Relaxed structures: Bi4SeTe5

Sheets with different numbers of (001) layers were taken from layered Bi4SeTe5, stacked as in the bulk. Indices refer to the conventional cell of the ordered crystal (Pm). On the hexagonal axes of the simpler crystal in which Se and Te aren't told apart, (001) is of the type {0001}. Each sheet stands free in vacuum, and its atoms and in-plane lattice relaxed.

Bi4SeTe5 (Pm), relaxed in PBE+D3(BJ) (GPAW):
{"group": "Pm", "cell": {"a": 7.515, "b": 4.339, "c": 10.294, "beta": 103.96}, "sites": [["Bi", "1a", 0.3997, 0, 0.2063], ["Bi", "1a", 0.5916, 0, 0.7952], ["Bi", "1b", 0.1048, 0.5, 0.7914], ["Bi", "1b", 0.9009, 0.5, 0.1983], ["Se", "1a", 0.2165, 0, 0.6406], ["Te", "1a", 0.7959, 0, 0.3747], ["Te", "1a", 0.9996, 0, 0.9911], ["Te", "1b", 0.2865, 0.5, 0.3797], ["Te", "1b", 0.4977, 0.5, 0.0006], ["Te", "1b", 0.707, 0.5, 0.6222]]}

A sheet of Bi4SeTe5 (Pm), 1 layer, relaxed in PBE+D3(BJ) (GPAW):
10
Lattice="4.3037 0 0 0 7.4555 0 0 0 20.5844" pbc="T T F"
Te 2.152 1.243 6.497
Te 0 4.973 6.505
Bi 0 2.484 8.267
Bi 2.152 6.221 8.262
Te 2.152 3.732 10.309
Te 0 7.454 10.348
Bi 2.152 1.272 12.387
Bi 0 4.931 12.405
Se 0 2.486 13.884
Te 2.152 6.211 14.142

A sheet of Bi4SeTe5 (Pm), 2 layers, relaxed in PBE+D3(BJ) (GPAW):
20
Lattice="4.3194 0 0 0 7.4785 0 0 0 30.6935" pbc="T T F"
Te 2.16 1.212 6.522
Te 0 4.962 6.542
Bi 0 2.455 8.282
Bi 2.16 6.21 8.291
Te 2.16 3.71 10.311
Te 0 7.452 10.382
Bi 2.16 1.258 12.399
Bi 0 4.903 12.393
Se 0 2.467 13.917
Te 2.16 6.197 14.125
Te 2.16 3.651 16.579
Te 0 7.472 16.625
Bi 0 4.931 18.326
Bi 2.16 1.21 18.41
Te 2.16 6.165 20.389
Te 0 2.459 20.453
Bi 2.16 3.725 22.495
Bi 0 7.389 22.474
Se 0 4.946 23.971
Te 2.16 1.181 24.214
